Tetragonal TiRuO3 from first principles

This crystal was derived from BiRuO3 (P4mm; itself made from BiFeO3 by substitution) by replacing Bi by Ti.

VASP relaxed the cell in PBEsol, with PBE PAW potentials (O, Ti_sv, Ru_pv), a 520 eV cutoff, Gaussian smearing of 0.1 eV. A copy was also relaxed with the machine-learned potential MACE-MPA-0.

Computing times, on virtual CPUs of a shared server
Method | k-points | One run
PBEsol (VASP) | 9×9×10 | 56 s on 1 CPU
MACE-MPA-0 | n/a | under 1 s on 1 CPU
One run is the wall time to compute the 5-atom cell from scratch, at fixed geometry with those k-points, plus any analysis of its bands, orbitals and charges, which differs between methods.

An atom moved by 0.9 Å as the cell relaxed, so its bonds may not be those that it was built with. A machine-learned potential finds that this structure, once disturbed, distorts and gains at least 518 meV per atom. The density of states is a broadened average over interpolated bands, and can be 20% or more from the value at the Fermi level itself.

The crystal is tetragonal (P4mm). Its primitive cell in extended XYZ format, in Å:
5
Lattice="4.0655 0 0 0 4.0655 0 0 0 3.6857" pbc="T T T"
O 0 0 3.113
O 2.033 0 1.056
O 0 2.033 1.056
Ru 0 0 1.286
Ti 2.033 2.033 1.015

Property | Method and value
Formation energy (eV/atom) | PBEsol gives −1.350, MACE-MPA-0 gives −1.464
Volume per atom (Å³) | PBEsol gives 12.18, MACE-MPA-0 gives 12.50
Density of states at E_F (states/eV per atom) | PBEsol gives 0.81

It has no band gap in PBEsol, and the states at the Fermi level are mainly Ti d and Ru d.

At 0 K, MACE-MPA-0 finds it unstable, with imaginary vibration at the zone centre (down to 78i cm⁻¹).